Crystal record: Cs3BiO4 (Imm2)

The starting structure is a calculated one from the Open Quantum Materials Database.

HSE06: hybrid DFT (VASP), gave the structure
r2SCAN: meta-GGA DFT (VASP), relaxed for itself
MACE-MPA-0+D3(BJ): machine-learned potential, relaxed for itself
mBJ: DFT with a model potential (VASP), at the HSE06 geometry

Computing times, on virtual CPUs of a shared Intel Xeon server
Method | k-points | One run
HSE06 (VASP) | 3×3×3 | 5.8 min on 8 CPUs
r2SCAN (VASP) | 5×5×5 | 6.2 min on 1 CPU
mBJ (VASP) | 5×5×5 | 7 min on 1 CPU
B1WC (VASP) | 3×3×3 | 2.3 min on 8 CPUs
HSE06+BSE (VASP) | 5×5×5 | 22 min on 16 CPUs
MACE-MPA-0+D3(BJ) | n/a | under 1 s on 1 CPU
One run is the wall time to compute the 8-atom cell from scratch, at fixed geometry with those k-points, plus any analysis of its bands, orbitals and charges, which differs between methods. Semilocal runs correct the energies, forces and stresses of HSE06 (VASP) for a coarse k-mesh, and a single run's time leaves them out. The time of a method with +BSE in its name includes its semilocal bands and screening, but not the run whose gap it borrows.

A machine-learned potential finds that this structure, once disturbed, distorts and gains at least 21 meV per atom. Spin-orbit coupling is left out of the properties listed below, though the crystal holds Bi. The HSE06 k-mesh is coarse, which can put its gap about 0.05 eV off.

Property | Method and value
Band gap (eV) | HSE06 gives 3.70, r2SCAN gives 2.51, mBJ gives 3.60
Formation energy (eV/atom) | HSE06 gives −1.217, r2SCAN gives −1.375, MACE-MPA-0+D3(BJ) gives −1.417
Volume per atom (Å³) | HSE06 gives 28.74, r2SCAN gives 27.85, MACE-MPA-0+D3(BJ) gives 27.96
Harmonic-mean electron mass (m_e) | r2SCAN gives 0.591, mBJ gives 1.186

In HSE06 the gap is nearly direct; the conduction edge is mainly O p and Bi s. Excitons were added by the Bethe-Salpeter equation (HSE06+BSE, in VASP), on r2SCAN bands moved rigidly to the gap of HSE06. In tests, such excitons' binding energies lay 10 to 90% above those of published calculations. The ions are held still. In a polar crystal their screening weakens the real binding, at times severalfold if it is well under 1 eV. HSE06's gap is often 1 to 3 eV too narrow in a wide-gap crystal, and about 1 eV in a thin film, which puts the excitons too low by as much, and an index up to 15% too high. In HSE06+BSE, the lowest direct exciton's binding energy is 2.13 eV and the lowest bright exciton's energy is 2.13 eV. The binding energy counts from the smallest direct gap, and that exciton is dark or weak.

At 0 K, MACE-MPA-0+D3(BJ) finds it unstable, with imaginary vibration at the zone centre (down to 46i cm⁻¹).

The crystal is orthorhombic (Imm2). Its primitive cell in extended XYZ format, in Å:
8
Lattice="-3.4195 4.6867 3.5862 3.4195 -4.6867 3.5862 3.4195 4.6867 -3.5862" pbc="T T T"
O 1.628 4.687 -1.376
O 1.792 0 2.21
O 0 3.021 0.856
O 0 6.352 0.856
Cs 0 0 0.147
Cs 0 2.201 3.547
Cs 3.42 2.486 -0.039
Bi 3.42 0 3.352

Bi has 4 O at 1.99 Å.